Computed properties of KLi2P (Fm-3m)

KLi2P was derived from KNa2P (Fm-3m) by replacing Na by Li.

How was it computed?
Structure relaxed by PBEsol in the program VASP. Relaxed separately: the hybrid HSE06 (VASP), the machine-learned potential PET-OMat-S+D3(BJ) and r2SCAN (GPAW).

Computing times, on virtual CPUs of a shared AMD EPYC server
Method | k-points | One run
PBEsol (VASP) | 7×7×7 | not given
r2SCAN (GPAW) | 7×7×7 | 38 s on 2 CPUs
MN15 (VASP) | 4×4×4 | not given
HSE06 (VASP) | 4×4×4 | not given
RPA@r2SCAN (VASP) | n/a | not given
PET-OMat-S+D3(BJ) | n/a | under 1 s on 1 CPU
One run is the wall time to compute the 4-atom cell from scratch, at fixed geometry with those k-points, plus any analysis of its bands, orbitals and charges, which differs between methods. Semilocal runs correct the energies, forces and stresses of MN15 (VASP) and HSE06 (VASP) for a coarse k-mesh, and a single run's time leaves them out. The RPA's time for a cell covers about twenty starts of its program, on the primitive cell and several k-meshes, which count as one run.

A machine-learned potential finds that this structure, once disturbed, distorts and gains at least 161 meV per atom. The formation energy's elemental references include orthorhombic P. The HSE06 k-mesh is coarse, which can put its gap about 0.05 eV off.

What does the calculation predict?
Property | PBEsol | HSE06 | PET-OMat-S+D3(BJ) | r2SCAN
Band gap (eV) | 2.02 | 2.83 | n/a | 2.48
Formation energy (eV/atom) | −0.414 | −0.442 | −0.481 | −0.512
Volume per atom (Å³) | 17.89 | 18.25 | 17.07 | 18.36
Mean static permittivity | 18.6 | n/a | n/a | n/a
Bulk modulus (GPa) | n/a | n/a | 37 | n/a
Harmonic-mean hole mass (m_e) | 0.32 | 0.35 | n/a | n/a

In PBEsol the gap is nearly direct; the valence edge is mainly P p. MN15 typically makes a semiconductor's gap 1.1 eV too wide. The hybrid MN15 in the program VASP disagrees on the band gap, giving 4.17 eV.

What is known of its stability?
At 0 K, PBEsol finds almost no stiffness against one strain, though PBEsol in the program Quantum ESPRESSO finds no imaginary vibration at the zone centre. The RPA's numerical error is about 5 meV per atom in a crystal with a clear gap and 15 in one without, or at times three times that, so it doesn't resolve smaller differences. In RPA@r2SCAN (VASP), at the PBEsol geometry and so with some strain energy, this crystal's formation energy from the elements is −0.512 eV/atom.

Where are the atoms?
The crystal is cubic (Fm-3m). Its primitive cell in extended XYZ format, in Å:
4
Lattice="0 3.2954 3.2954 3.2954 0 3.2954 3.2954 3.2954 0" pbc="T T T"
Li 1.648 1.648 1.648
Li 4.943 4.943 4.943
P 3.295 3.295 3.295
K 0 0 0